Relaxed structures: MgPSe3

In MgPSe3, every P atom was replaced by N or Sb. Each began in the structure of MgPSe3, and the atoms and the lattice relaxed within its symmetry.

MgPSe3 (R-3), relaxed in r2SCAN+D3(BJ) (VASP):
{"group": "R-3", "cell": {"a": 6.373, "c": 20.153}, "sites": [["Mg", "6c", 0, 0, 0.1678], ["P", "6c", 0, 0, 0.4451], ["Se", "18f", 0.0012, 0.3381, 0.2514]]}

MgPSe3 (R-3), relaxed in rev-vdW-DF2 (VASP):
{"group": "R-3", "cell": {"a": 6.413, "c": 20.073}, "sites": [["Mg", "6c", 0, 0, 0.1685], ["P", "6c", 0, 0, 0.4443], ["Se", "18f", 0.0027, 0.6635, 0.7471]]}

MgPSe3 (R-3), relaxed in LDA (GPAW):
{"group": "R-3", "cell": {"a": 6.298, "c": 19.613}, "sites": [["Mg", "6c", 0, 0, 0.1696], ["P", "6c", 0, 0, 0.4436], ["Se", "18f", 0.0032, 0.6758, 0.0794]]}

MgNSe3 (R-3), relaxed in r2SCAN+D3(BJ) (VASP):
{"group": "R-3", "cell": {"a": 6.002, "c": 19.25}, "sites": [["Mg", "6c", 0, 0, 0.1867], ["N", "6c", 0, 0, 0.4301], ["Se", "18f", 0.001, 0.6087, 0.253]]}

MgNSe3 (R-3), relaxed in rev-vdW-DF2 (VASP):
{"group": "R-3", "cell": {"a": 6.032, "c": 19.288}, "sites": [["Mg", "6c", 0, 0, 0.188], ["N", "6c", 0, 0, 0.4297], ["Se", "18f", 0.0028, 0.6077, 0.746]]}

MgNSe3 (R-3), relaxed in LDA (SIESTA):
{"group": "R-3", "cell": {"a": 6.042, "c": 18.606}, "sites": [["Mg", "6c", 0, 0, 0.187], ["N", "6c", 0, 0, 0.4365], ["Se", "18f", 0.0004, 0.6095, 0.7452]]}

MgSbSe3 (R-3), relaxed in r2SCAN+D3(BJ) (VASP):
{"group": "R-3", "cell": {"a": 6.675, "c": 20.516}, "sites": [["Mg", "6c", 0, 0, 0.1656], ["Sb", "6c", 0, 0, 0.4331], ["Se", "18f", 0.0034, 0.6337, 0.4131]]}

MgSbSe3 (R-3), relaxed in rev-vdW-DF2 (VASP):
{"group": "R-3", "cell": {"a": 6.712, "c": 20.466}, "sites": [["Mg", "6c", 0, 0, 0.1647], ["Sb", "6c", 0, 0, 0.432], ["Se", "18f", 0.0061, 0.375, 0.412]]}

MgSbSe3 (R-3), relaxed in LDA (GPAW):
{"group": "R-3", "cell": {"a": 6.574, "c": 20.03}, "sites": [["Mg", "6c", 0, 0, 0.1629], ["Sb", "6c", 0, 0, 0.4317], ["Se", "18f", 0.0116, 0.633, 0.411]]}
